Hexagonal LuLa from first principles

The starting structure is that of Lu (P6_3/mmc), with 1/2 of the Lu replaced by La in one ordered arrangement.

We optimised the atoms and lattice with plane-wave PBEsol, keeping the symmetry. For comparison we relaxed it with the machine-learned potential PET-OMat-S and r2SCAN.

Computing times, on virtual CPUs of a shared Intel Xeon (Granite Rapids) server
Method | k-points | One run
PBEsol | 12×12×6 | 26 s on 1 CPU
r2SCAN | 12×12×6 | 56 s on 1 CPU
PET-OMat-S | n/a | under 1 s on 1 CPU
One run is the wall time to compute the 2-atom cell from scratch, at fixed geometry with those k-points, plus any analysis of its bands, orbitals and charges, which differs between methods.

The density of states is a broadened average over interpolated bands, and can be 20% or more from the value at the Fermi level itself. The Fermi velocity is from interpolated bands, which at times puts it 10 to 20% too low.

The crystal is hexagonal (P-6m2). Its primitive cell in POSCAR format:
LuLa
1.0
3.543 0 0
-1.7715 3.0683 0
0 0 5.715
La Lu
1 1
Direct
0.3333 0.6667 0.5
0 0 0

Property | PBEsol | PET-OMat-S | r2SCAN
Formation energy (eV/atom) | 0.085 | 0.056 | 0.091
Volume per atom (Å³) | 31.06 | 33.42 | 33.60
Bulk modulus (GPa) | 35 | 33 | n/a
Density of states at E_F (states/eV per atom) | 1.81 | n/a | 1.73
Shear modulus (GPa) | 17 | 20 | n/a
Debye temperature from elasticity (K) | 152 | 162 | n/a
Highest phonon at Γ (cm⁻¹) | 86 | 74 | n/a
Mean Fermi velocity (10⁵ m/s) | 2.6 | n/a | 2.8

It has no band gap in PBEsol, and the states at the Fermi level are mainly Lu d and La d.

At 0 K, PBEsol finds no imaginary vibration at the zone centre. In PBEsol it is unstable against its elements.